Tetragonal ScPdSn2 from first principles

ScPdSn2 was derived from GdPdSb2 (P4/nmm) by replacing Sb by Sn, then replacing Gd by Sc.

PBEsol: plane-wave DFT (VASP), gave the structure
PET-OMat-S: machine-learned potential, relaxed for itself
r2SCAN: meta-GGA DFT (VASP), relaxed for itself

Computing times, on virtual CPUs of a shared AMD EPYC server
Method | k-points | One run
PBEsol (VASP) | 8×8×4 | not given
r2SCAN (VASP) | 8×8×4 | not given
PET-OMat-S | n/a | under 1 s on 1 CPU
PBEsol+DMFT (w2dynamics) | 8×8×4 | 5.9 min on 8 CPUs
One run is the wall time to compute the 8-atom cell from scratch, at fixed geometry with those k-points, plus any analysis of its bands, orbitals and charges, which differs between methods. DMFT's k-points and times are for primitive cells, which can have fewer atoms, and one run covers its bands and all the iterations of its loop.

The density of states is a broadened average over interpolated bands, and can be 20% or more from the value at the Fermi level itself.

The crystal is tetragonal (P4/nmm). Its primitive cell in JSON:
{"lattice_angstrom": [[4.2836, 0.0, 0.0], [0.0, 4.2836, 0.0], [0.0, 0.0, 8.9005]], "species": ["Pd", "Pd", "Sn", "Sn", "Sn", "Sn", "Sc", "Sc"], "fractional": [[0.0, 0.0, 0.0], [0.5, 0.5, 0.0], [0.0, 0.0, 0.5], [0.5, 0.5, 0.5], [0.5, 0.0, 0.8126], [0.0, 0.5, 0.1874], [0.5, 0.0, 0.2312], [0.0, 0.5, 0.7688]]}

Property | PBEsol | PET-OMat-S | r2SCAN
Formation energy (eV/atom) | −0.668 | −0.603 | −0.603
Volume per atom (Å³) | 20.41 | 21.30 | 21.05
Bulk modulus (GPa) | n/a | 71 | n/a
Density of states at E_F (states/eV per atom) | 0.56 | n/a | 0.52
Highest phonon at Γ (cm⁻¹) | n/a | 189 | 207

It has no band gap in PBEsol, and the states at the Fermi level are mainly Sc d, Pd d and Sn p. OFR2 in the program VASP has no result, as it failed a test of convergence. Dynamical mean-field theory (PBEsol+DMFT in w2dynamics; U = 5.1 eV and J = 0.7 eV on Pd d) describes the paramagnet at 600 K. Such results depend on U and J. The paramagnet is a Fermi liquid. It has a mass enhancement of 1.0 and no large unscreened d moment.

At 0 K, r2SCAN finds no imaginary vibration at the zone centre.